Relaxed structures: W3OsS4

In W3OsS4, a fraction x of the W atoms was replaced by Cr. Every composition used one cell of 16 atoms with 6 of these sites, and the atoms and the lattice relaxed.

W3OsS4 (P-1), relaxed in PBEsol:
{"group": "P-1", "cell": {"a": 6.285, "b": 6.374, "c": 6.408, "alpha": 97.94, "beta": 99.7, "gamma": 91.64}, "sites": [["Os", "2i", 0.4068, 0.0377, 0.1824], ["S", "2i", 0.1274, 0.8487, 0.2935], ["S", "2i", 0.247, 0.3595, 0.1482], ["S", "2i", 0.268, 0.8131, 0.8526], ["S", "2i", 0.3866, 0.2557, 0.6685], ["W", "2i", 0.061, 0.2114, 0.4053], ["W", "2i", 0.1047, 0.4608, 0.8007], ["W", "2i", 0.2952, 0.5917, 0.4788]]}

W3OsS4 (P-1), relaxed in HSE06:
{"group": "P-1", "cell": {"a": 6.365, "b": 6.393, "c": 6.476, "alpha": 100.98, "beta": 97.61, "gamma": 91.56}, "sites": [["Os", "2i", 0.0301, 0.415, 0.1823], ["S", "2i", 0.1464, 0.8746, 0.7096], ["S", "2i", 0.189, 0.7254, 0.1499], ["S", "2i", 0.2581, 0.3846, 0.6671], ["S", "2i", 0.3556, 0.2405, 0.1481], ["W", "2i", 0.2187, 0.0525, 0.4093], ["W", "2i", 0.4115, 0.7131, 0.5221], ["W", "2i", 0.4616, 0.1045, 0.7904]]}

W3OsS4 (P-1), relaxed in HISS:
{"group": "P-1", "cell": {"a": 6.354, "b": 6.417, "c": 6.485, "alpha": 101.51, "beta": 97.35, "gamma": 91.83}, "sites": [["Os", "2i", 0.0268, 0.4169, 0.1811], ["S", "2i", 0.1432, 0.8771, 0.7104], ["S", "2i", 0.1895, 0.7224, 0.1502], ["S", "2i", 0.2597, 0.3841, 0.6658], ["S", "2i", 0.3542, 0.2368, 0.148], ["W", "2i", 0.2216, 0.0486, 0.4109], ["W", "2i", 0.4122, 0.717, 0.5225], ["W", "2i", 0.4614, 0.1046, 0.7868]]}

CrW5Os2S8 (P1), relaxed in PBEsol:
16
Lattice="6.3461 -0.1127 -0.0368 -0.7708 6.2968 -0.1337 -0.1701 -0.9662 6.1549" pbc="T T T"
Cr 1.035 2.451 0.322
W 2.274 4.882 0.523
S 5.213 1.66 0.676
S 2.096 0.679 1.46
S 4.461 5.053 1.505
W 3.346 2.663 1.724
S 1.041 3.732 2.229
Os 0.036 0.782 2.511
Os 5.375 4.471 3.516
S 4.367 1.416 3.69
W 2.042 2.53 4.258
S 0.939 0.218 4.549
S 3.26 4.568 4.481
S 0.256 3.539 5.289
W 3.117 0.335 5.476
W 4.383 2.765 5.667

CrW5Os2S8 (P1), relaxed in HSE06:
16
Lattice="6.3314 -0.0885 -0.0359 -0.7439 6.3783 -0.2222 -0.1738 -1.0636 6.2632" pbc="T T T"
Cr 1.113 2.546 0.208
W 2.305 4.87 0.469
S 5.251 1.666 0.643
S 2.072 0.681 1.434
S 4.453 5.081 1.512
W 3.332 2.693 1.657
S 1.057 3.749 2.207
Os -0.021 0.74 2.592
Os 5.43 4.502 3.457
S 4.339 1.401 3.746
W 2.071 2.516 4.349
S 3.292 4.573 4.538
S 0.948 0.186 4.558
S 0.232 3.55 5.335
W 3.091 0.357 5.557
W 4.344 2.7 5.777

Cr3W3Os2S8 (P1), relaxed in PBEsol:
16
Lattice="6.2152 -0.1007 -0.0455 -0.7449 6.1762 -0.1152 -0.1768 -0.9328 6.0747" pbc="T T T"
Cr 1.015 2.408 0.315
Cr 2.223 4.784 0.52
S 5.125 1.688 0.633
S 2.106 0.594 1.425
S 4.311 4.938 1.419
W 3.285 2.651 1.686
S 1.051 3.692 2.164
Os 0.018 0.745 2.451
Os 5.294 4.322 3.427
S 4.288 1.505 3.681
W 1.968 2.523 4.228
S 0.902 0.193 4.484
S 3.227 4.477 4.505
W 3.062 0.36 5.399
S 0.205 3.495 5.366
Cr 4.27 2.767 5.608

Cr3W3Os2S8 (P1), relaxed in HSE06:
16
Lattice="6.1899 -0.0138 -0.0248 -0.653 6.2755 -0.0507 -0.1678 -0.8825 6.2465" pbc="T T T"
Cr 1.152 2.565 0.262
Cr 2.296 4.805 0.588
S 5.247 1.719 0.713
S 2.106 0.641 1.424
S 4.305 5.048 1.609
W 3.293 2.708 1.715
S 1.085 3.701 2.242
Os -0.078 0.573 2.608
Os 5.237 4.129 3.489
S 4.399 1.776 3.736
S 1.045 0.518 4.544
W 2.033 2.741 4.531
S 3.283 4.73 4.73
W 3.137 0.653 5.608
S 0.19 3.758 5.628
Cr 4.223 2.968 5.94

Cr5WOs2S8 (P1), relaxed in PBEsol:
16
Lattice="6.0257 -0.0476 -0.0345 -0.6712 6.046 -0.1044 -0.1696 -0.9032 6.0582" pbc="T T T"
Cr 1.032 2.368 0.297
S 4.978 1.63 0.472
Cr 2.204 4.685 0.526
S 2.034 0.59 1.381
S 4.235 4.876 1.454
W 3.266 2.563 1.735
S 1.079 3.578 2.221
Os -0.092 0.834 2.441
Os 5.18 4.359 3.495
S 4.065 1.473 3.779
Cr 1.985 2.516 4.256
S 0.962 0.296 4.436
S 3.089 4.441 4.549
S 0.289 3.432 5.301
Cr 2.972 0.387 5.397
Cr 4.203 2.733 5.614

Cr3OsS4 (P-1), relaxed in PBEsol:
{"group": "P-1", "cell": {"a": 6.017, "b": 6.035, "c": 6.063, "alpha": 99.28, "beta": 90.94, "gamma": 97.85}, "sites": [["Cr", "2i", 0.2143, 0.401, 0.0587], ["Cr", "2i", 0.4079, 0.5259, 0.7104], ["Cr", "2i", 0.4595, 0.7946, 0.1041], ["Os", "2i", 0.0295, 0.1914, 0.4034], ["S", "2i", 0.1514, 0.7001, 0.8937], ["S", "2i", 0.1961, 0.1565, 0.7374], ["S", "2i", 0.2688, 0.6482, 0.3821], ["S", "2i", 0.3683, 0.141, 0.2323]]}

Cr3OsS4 (P-1), relaxed in HSE06:
{"group": "P-1", "cell": {"a": 6.054, "b": 6.117, "c": 6.132, "alpha": 100.12, "beta": 98.78, "gamma": 90.53}, "sites": [["Cr", "2i", 0.2286, 0.0474, 0.4012], ["Cr", "2i", 0.4128, 0.7299, 0.5257], ["Cr", "2i", 0.4622, 0.1034, 0.7702], ["Os", "2i", 0.0349, 0.4108, 0.1941], ["S", "2i", 0.146, 0.8959, 0.7021], ["S", "2i", 0.1983, 0.7291, 0.1538], ["S", "2i", 0.2585, 0.3889, 0.634], ["S", "2i", 0.3705, 0.2272, 0.1342]]}

Cr3OsS4 (P-1), relaxed in HISS:
{"group": "P-1", "cell": {"a": 6.054, "b": 6.12, "c": 6.13, "alpha": 100.01, "beta": 99.12, "gamma": 90.47}, "sites": [["Cr", "2i", 0.2304, 0.0438, 0.4001], ["Cr", "2i", 0.4142, 0.7357, 0.5266], ["Cr", "2i", 0.4633, 0.1023, 0.7639], ["Os", "2i", 0.0347, 0.4096, 0.1945], ["S", "2i", 0.1447, 0.8988, 0.7034], ["S", "2i", 0.1984, 0.7262, 0.1514], ["S", "2i", 0.2539, 0.3926, 0.6238], ["S", "2i", 0.3709, 0.225, 0.1302]]}
